Relaxed structures: TiMoN2

In TiMoN2, every Ti atom was replaced by Nb or Ta. Each began in the structure of TiMoN2, and the atoms and the lattice relaxed within its symmetry.

TiMoN2 (P63/mmc), relaxed in r2SCAN (our DFT code):
{"group": "P6_3/mmc", "cell": {"a": 2.853, "c": 11.129}, "sites": [["Mo", "2a", 0, 0, 0], ["N", "4f", "1/3", "2/3", 0.1279], ["Ti", "2b", 0, 0, 0.25]]}

TiMoN2 (P63/mmc), relaxed in BLYP (Quantum ESPRESSO):
{"group": "P6_3/mmc", "cell": {"a": 2.908, "c": 11.273}, "sites": [["Mo", "2a", 0, 0, 0], ["N", "4f", "1/3", "2/3", 0.1279], ["Ti", "2b", 0, 0, 0.25]]}

TiMoN2 (P63/mmc), relaxed in r2SCAN+SOC (our DFT code):
{"group": "P6_3/mmc", "cell": {"a": 2.853, "c": 11.128}, "sites": [["Mo", "2a", 0, 0, 0], ["N", "4f", "1/3", "2/3", 0.128], ["Ti", "2b", 0, 0, 0.25]]}

TiMoN2 (P63/mmc), relaxed in RPBE (SIESTA):
{"group": "P6_3/mmc", "cell": {"a": 2.882, "c": 11.238}, "sites": [["Mo", "2a", 0, 0, 0], ["N", "4f", "1/3", "2/3", 0.1272], ["Ti", "2b", 0, 0, 0.25]]}

NbMoN2 (P63/mmc), relaxed in BLYP (Quantum ESPRESSO):
{"group": "P6_3/mmc", "cell": {"a": 2.955, "c": 11.594}, "sites": [["Mo", "2a", 0, 0, 0], ["N", "4f", "1/3", "2/3", 0.1258], ["Nb", "2b", 0, 0, 0.25]]}

NbMoN2 (P63/mmc), relaxed in r2SCAN+SOC (our DFT code):
{"group": "P6_3/mmc", "cell": {"a": 2.901, "c": 11.439}, "sites": [["Mo", "2a", 0, 0, 0], ["N", "4f", "1/3", "2/3", 0.1257], ["Nb", "2b", 0, 0, 0.25]]}

NbMoN2 (P63/mmc), relaxed in RPBE (SIESTA):
{"group": "P6_3/mmc", "cell": {"a": 2.926, "c": 11.528}, "sites": [["Mo", "2a", 0, 0, 0], ["N", "4f", "1/3", "2/3", 0.1256], ["Nb", "2b", 0, 0, 0.25]]}

TaMoN2 (P63/mmc), relaxed in PBEsol (our DFT code):
{"group": "P6_3/mmc", "cell": {"a": 2.879, "c": 11.397}, "sites": [["Mo", "2a", 0, 0, 0], ["N", "4f", "1/3", "2/3", 0.1265], ["Ta", "2b", 0, 0, 0.25]]}

TaMoN2 (P63/mmc), relaxed in BLYP (Quantum ESPRESSO):
{"group": "P6_3/mmc", "cell": {"a": 2.949, "c": 11.619}, "sites": [["Mo", "2a", 0, 0, 0], ["N", "4f", "1/3", "2/3", 0.1275], ["Ta", "2b", 0, 0, 0.25]]}

TaMoN2 (P63/mmc), relaxed in r2SCAN+SOC (our DFT code):
{"group": "P6_3/mmc", "cell": {"a": 2.895, "c": 11.456}, "sites": [["Mo", "2a", 0, 0, 0], ["N", "4f", "1/3", "2/3", 0.1273], ["Ta", "2b", 0, 0, 0.25]]}

TaMoN2 (P63/mmc), relaxed in RPBE (SIESTA):
{"group": "P6_3/mmc", "cell": {"a": 2.923, "c": 11.551}, "sites": [["Mo", "2a", 0, 0, 0], ["N", "4f", "1/3", "2/3", 0.127], ["Ta", "2b", 0, 0, 0.25]]}
